TiMo3S4Se4 (Pmm2)

The starting structure is that of MoS2 (P6_3/mmc), with 1/2 of the S replaced by Se and 1/4 of the Mo replaced by Ti in one ordered arrangement.

How was it computed?
VASP relaxed the cell in r2SCAN+rVV10, with PBE PAW potentials (S, Ti_sv, Se, Mo_sv), a 450 eV cutoff, Gaussian smearing of 0.1 eV. A copy was also relaxed with rev-vdW-DF2 (VASP).

Computing times, on virtual CPUs of a shared Intel Xeon server
Method | k-points | One run
r2SCAN+rVV10 (VASP) | 10×3×6 | 3.7 min on 8 CPUs
rev-vdW-DF2 (VASP) | 10×3×6 | 3 min on 4 CPUs
r2SCAN (VASP) | 10×3×6 | 7.6 min on 2 CPUs
One run is the wall time to compute the 12-atom cell from scratch, at fixed geometry with those k-points, plus any analysis of its bands, orbitals and charges, which differs between methods.

The formation energy's elemental references include the S8 molecule. The density of states is a broadened average over interpolated bands, and can be 20% or more from the value at the Fermi level itself. The k-mesh alone can make changes of about 3% in the density of states, so its trend here is hardly resolved. A review of the runs doubts the density of states, as the average over energy may be far from the value at the Fermi level itself, and can even change the other way.

Where are the atoms?
{"space_group": "Pmm2 (No. 25)", "abc_angstrom": [3.263, 12.666, 5.685], "angles": [90, 90, 90], "sites": [["S", "2h", 0.5, 0.3796, 0.1664], ["S", "2g", 0, 0.3796, 0.6664], ["Ti", "1a", 0, 0, 0.6817], ["Se", "2g", 0, 0.1298, 0.3318], ["Se", "2h", 0.5, 0.1344, 0.8311], ["Mo", "1c", 0.5, 0, 0.1603], ["Mo", "1b", 0, 0.5, 0.3333], ["Mo", "1d", 0.5, 0.5, 0.8334]]}

What does the calculation predict?
Method | Formation energy (eV/atom) | Volume per atom (Å³) | Density of states within 0.4 eV of E_F (states/eV per atom)
r2SCAN+rVV10 | −0.941 | 19.58 | 0.29
rev-vdW-DF2 | −0.887 | 19.33 | 0.36

It has no band gap in r2SCAN+rVV10, and the states at the Fermi level are mainly Mo d, Se p and Ti d.